Relaxed structures: PdCoO2

Shear strain was applied to PdCoO2 between [1-100] and [0001]. The strain is the decrease of the right angle between them, in hundredths of a radian. Only the atoms relaxed in the strained cells.

PdCoO2 (R-3m), relaxed in r2SCAN+rVV10 (our DFT code):
{"group": "R-3m", "cell": {"a": 2.814, "c": 17.726}, "sites": [["Co", "3a", 0, 0, 0], ["O", "6c", 0, 0, 0.3875], ["Pd", "3b", 0, 0, 0.5]]}

PdCoO2 (R-3m), relaxed in HSE12s (our DFT code):
{"group": "R-3m", "cell": {"a": 2.817, "c": 17.549}, "sites": [["Co", "3a", 0, 0, 0], ["O", "6c", 0, 0, 0.3874], ["Pd", "3b", 0, 0, 0.5]]}

PdCoO2 (R-3m), relaxed in rev-vdW-DF2 (CP2K):
{"group": "R-3m", "cell": {"a": 2.842, "c": 17.901}, "sites": [["Co", "3a", 0, 0, 0], ["O", "6c", 0, 0, 0.3873], ["Pd", "3b", 0, 0, 0.5]]}

PdCoO2 (R-3m), +1.5% shear strain between [1-100] and [0001], relaxed in r2SCAN (our DFT code):
{"group": "C2/m", "cell": {"a": 4.894, "b": 2.825, "c": 6.116, "beta": 104.61}, "sites": [["Co", "2a", 0, 0, 0], ["O", "4i", 0.115, 0.5, 0.8379], ["Pd", "2d", 0, 0.5, 0.5]]}

PdCoO2 (R-3m), +1.5% shear strain between [1-100] and [0001], relaxed in PBEsol (our DFT code):
{"group": "C2/m", "cell": {"a": 4.875, "b": 2.815, "c": 6.075, "beta": 104.66}, "sites": [["Co", "2a", 0, 0, 0], ["O", "4i", 0.1149, 0.5, 0.8377], ["Pd", "2d", 0, 0.5, 0.5]]}

PdCoO2 (R-3m), +1.5% shear strain between [1-100] and [0001], relaxed in r2SCAN+rVV10 (our DFT code):
{"group": "C2/m", "cell": {"a": 4.874, "b": 2.814, "c": 6.105, "beta": 104.57}, "sites": [["Co", "2a", 0, 0, 0], ["O", "4i", 0.1149, 0.5, 0.8374], ["Pd", "2d", 0, 0.5, 0.5]]}

PdCoO2 (R-3m), +1.5% shear strain between [1-100] and [0001], relaxed in HSE06 (our DFT code):
{"group": "C2/m", "cell": {"a": 4.896, "b": 2.826, "c": 6.069, "beta": 104.74}, "sites": [["Co", "2a", 0, 0, 0], ["O", "4i", 0.115, 0.5, 0.8378], ["Pd", "2d", 0, 0.5, 0.5]]}

PdCoO2 (R-3m), +1.5% shear strain between [1-100] and [0001], relaxed in HSE12s (our DFT code):
{"group": "C2/m", "cell": {"a": 4.879, "b": 2.817, "c": 6.048, "beta": 104.74}, "sites": [["Co", "2a", 0, 0, 0], ["O", "4i", 0.115, 0.5, 0.8379], ["Pd", "2d", 0, 0.5, 0.5]]}

PdCoO2 (R-3m), +1.5% shear strain between [1-100] and [0001], relaxed in rev-vdW-DF2 (CP2K):
{"group": "C2/m", "cell": {"a": 4.922, "b": 2.842, "c": 6.165, "beta": 104.57}, "sites": [["Co", "2a", 0, 0, 0], ["O", "4i", 0.1151, 0.5, 0.838], ["Pd", "2d", 0, 0.5, 0.5]]}

PdCoO2 (R-3m), +3% shear strain between [1-100] and [0001], relaxed in r2SCAN (our DFT code):
{"group": "C2/m", "cell": {"a": 4.894, "b": 2.825, "c": 6.093, "beta": 103.81}, "sites": [["Co", "2a", 0, 0, 0], ["O", "4i", 0.1174, 0.5, 0.8378], ["Pd", "2d", 0, 0.5, 0.5]]}

PdCoO2 (R-3m), +3% shear strain between [1-100] and [0001], relaxed in PBEsol (our DFT code):
{"group": "C2/m", "cell": {"a": 4.876, "b": 2.815, "c": 6.051, "beta": 103.85}, "sites": [["Co", "2a", 0, 0, 0], ["O", "4i", 0.1171, 0.5, 0.8377], ["Pd", "2d", 0, 0.5, 0.5]]}

PdCoO2 (R-3m), +3% shear strain between [1-100] and [0001], relaxed in r2SCAN+rVV10 (our DFT code):
{"group": "C2/m", "cell": {"a": 4.874, "b": 2.814, "c": 6.081, "beta": 103.77}, "sites": [["Co", "2a", 0, 0, 0], ["O", "4i", 0.1173, 0.5, 0.8374], ["Pd", "2d", 0, 0.5, 0.5]]}

PdCoO2 (R-3m), +3% shear strain between [1-100] and [0001], relaxed in HSE06 (our DFT code):
{"group": "C2/m", "cell": {"a": 4.896, "b": 2.826, "c": 6.046, "beta": 103.93}, "sites": [["Co", "2a", 0, 0, 0], ["O", "4i", 0.1173, 0.5, 0.8378], ["Pd", "2d", 0, 0.5, 0.5]]}

PdCoO2 (R-3m), +3% shear strain between [1-100] and [0001], relaxed in HSE12s (our DFT code):
{"group": "C2/m", "cell": {"a": 4.88, "b": 2.817, "c": 6.025, "beta": 103.94}, "sites": [["Co", "2a", 0, 0, 0], ["O", "4i", 0.1174, 0.5, 0.8378], ["Pd", "2d", 0, 0.5, 0.5]]}

PdCoO2 (R-3m), +3% shear strain between [1-100] and [0001], relaxed in rev-vdW-DF2 (CP2K):
{"group": "C2/m", "cell": {"a": 4.923, "b": 2.842, "c": 6.141, "beta": 103.77}, "sites": [["Co", "2a", 0, 0, 0], ["O", "4i", 0.1173, 0.5, 0.8379], ["Pd", "2d", 0, 0.5, 0.5]]}

PdCoO2 (R-3m), +4.5% shear strain between [1-100] and [0001], relaxed in r2SCAN (our DFT code):
{"group": "C2/m", "cell": {"a": 4.895, "b": 2.825, "c": 6.07, "beta": 103.0}, "sites": [["Co", "2a", 0, 0, 0], ["O", "4i", 0.1197, 0.5, 0.8377], ["Pd", "2d", 0, 0.5, 0.5]]}

PdCoO2 (R-3m), +4.5% shear strain between [1-100] and [0001], relaxed in PBEsol (our DFT code):
{"group": "C2/m", "cell": {"a": 4.876, "b": 2.815, "c": 6.029, "beta": 103.05}, "sites": [["Co", "2a", 0, 0, 0], ["O", "4i", 0.1194, 0.5, 0.8376], ["Pd", "2d", 0, 0.5, 0.5]]}

PdCoO2 (R-3m), +4.5% shear strain between [1-100] and [0001], relaxed in r2SCAN+rVV10 (our DFT code):
{"group": "C2/m", "cell": {"a": 4.875, "b": 2.814, "c": 6.059, "beta": 102.96}, "sites": [["Co", "2a", 0, 0, 0], ["O", "4i", 0.1197, 0.5, 0.8373], ["Pd", "2d", 0, 0.5, 0.5]]}

PdCoO2 (R-3m), +4.5% shear strain between [1-100] and [0001], relaxed in HSE06 (our DFT code):
{"group": "C2/m", "cell": {"a": 4.897, "b": 2.826, "c": 6.023, "beta": 103.13}, "sites": [["Co", "2a", 0, 0, 0], ["O", "4i", 0.1197, 0.5, 0.8377], ["Pd", "2d", 0, 0.5, 0.5]]}

PdCoO2 (R-3m), +4.5% shear strain between [1-100] and [0001], relaxed in HSE12s (our DFT code):
{"group": "C2/m", "cell": {"a": 4.88, "b": 2.817, "c": 6.002, "beta": 103.13}, "sites": [["Co", "2a", 0, 0, 0], ["O", "4i", 0.1197, 0.5, 0.8377], ["Pd", "2d", 0, 0.5, 0.5]]}

PdCoO2 (R-3m), +4.5% shear strain between [1-100] and [0001], relaxed in rev-vdW-DF2 (CP2K):
{"group": "C2/m", "cell": {"a": 4.923, "b": 2.842, "c": 6.118, "beta": 102.97}, "sites": [["Co", "2a", 0, 0, 0], ["O", "4i", 0.1195, 0.5, 0.8379], ["Pd", "2d", 0, 0.5, 0.5]]}
